In4Al3NP6 (R3m)

In4Al3NP6 was derived from Ga4Al3NAs6 (R3m; itself made from GaAs by substitution) by replacing Ga by In, then replacing As by P.

How was it computed?
VASP relaxed the cell in r2SCAN, with PBE PAW potentials (N, Al, P, In_d), a 520 eV cutoff, Gaussian smearing of 0.1 eV. That geometry also served for the hybrid HSE06 (VASP). A copy was also relaxed with PBEsol (VASP).

Computing times, on virtual CPUs of a shared Intel Xeon server
Method | k-points | One run
r2SCAN (VASP) | 7×7×7 | 3.3 min on 12 CPUs
PBEsol (VASP) | 7×7×7 | 3.4 min on 6 CPUs
HSE06 (VASP) | 4×4×4 | 41 min on 16 CPUs
One run is the wall time to compute the 14-atom cell from scratch, at fixed geometry with those k-points, plus any analysis of its bands, orbitals and charges, which differs between methods.

The formation energy's elemental references include orthorhombic P.

Where are the atoms?
The crystal is trigonal (R3m). Its primitive cell in POSCAR format:
In4Al3NP6
1.0
-3.9508 0 0
-1.9754 3.4215 0
1.9754 -1.1405 -22.6729
N Al In P
1 3 4 6
Direct
0.6793 0.6793 0.0378
0.2891 0.2891 0.8672
0.1396 0.1396 0.4188
0.427 0.427 0.281
0.0043 0.0043 0.0129
0.5732 0.5732 0.7197
0.8548 0.8548 0.5643
0.7112 0.7112 0.1336
0.9665 0.9665 0.8995
0.2545 0.2545 0.7634
0.536 0.536 0.6081
0.8173 0.8173 0.4518
0.1048 0.1048 0.3143
0.3925 0.3925 0.1775

Al has 4 P at 2.35 to 2.40 Å.

What does the calculation predict?
Property | r2SCAN | HSE06 | PBEsol
Band gap (eV) | 0.00 | 0.30 | 0.00
Formation energy (eV/atom) | −0.413 | n/a | −0.261
Volume per atom (Å³) | 21.89 | n/a | 21.73

It has no band gap in r2SCAN.

What is known of its stability?
At 0 K, the machine-learned potential PET-OMat-S finds no imaginary vibration in a supercell of 56 atoms.